RuFePdSi (F-43m)

RuFePdSi was built from RuFePdGe (F-43m; itself made from Co2FeSi by substitution) by replacing Ge by Si.

We optimised the atoms and lattice with plane-wave PBEsol in VASP, keeping the symmetry. We then ran LAK (VASP) on the result. For comparison we relaxed it with the machine-learned potential SevenNet-0.

Computing times, on virtual CPUs of a shared server
Method | k-points | One run
PBEsol (VASP) | 12×12×12 | 3.1 min on 1 CPU
LAK (VASP) | 12×12×12 | 9 min on 2 CPUs
SevenNet-0 | n/a | under 1 s on 1 CPU
One run is the wall time to compute the 4-atom cell from scratch, at fixed geometry with those k-points, plus any analysis of its bands, orbitals and charges, which differs between methods.

A machine-learned potential finds that this structure, once disturbed, distorts and gains at least 23 meV per atom. The density of states is a broadened average over interpolated bands, and can be 20% or more from the value at the Fermi level itself. The Fermi velocity is from interpolated bands, which at times puts it 10 to 20% too low. Bulk RuFePdSi was computed with parallel spins. At its relaxed geometry under PBEsol, one antiparallel start ends within 15 meV per magnetic atom, so the true order is left open.

The crystal is cubic (F-43m). Its primitive cell in JSON:
{"lattice_angstrom": [[0.0, 2.9513, 2.9513], [2.9513, 0.0, 2.9513], [2.9513, 2.9513, 0.0]], "species": ["Fe", "Si", "Ru", "Pd"], "fractional": [[0.0, 0.0, 0.0], [0.5, 0.5, 0.5], [0.25, 0.25, 0.25], [0.75, 0.75, 0.75]]}

At 0 K, SevenNet-0 finds it unstable, with imaginary vibration in a supercell of 32 atoms (down to 64i cm⁻¹).

Property | PBEsol | SevenNet-0 | LAK
Formation energy (eV/atom) | −0.265 | −0.352 | n/a
Spin moment per atom (μB) | 0.85 | n/a | 0.97
Volume per atom (Å³) | 12.85 | 13.41 | n/a
Bulk modulus (GPa) | n/a | 216 | n/a
Density of states at E_F (states/eV per atom) | 1.10 | n/a | 0.96
Mean Fermi velocity (10⁵ m/s) | 2.1 | n/a | 2.5

It has no band gap in PBEsol, and the states at the Fermi level are mainly Fe d, Ru d and Pd d.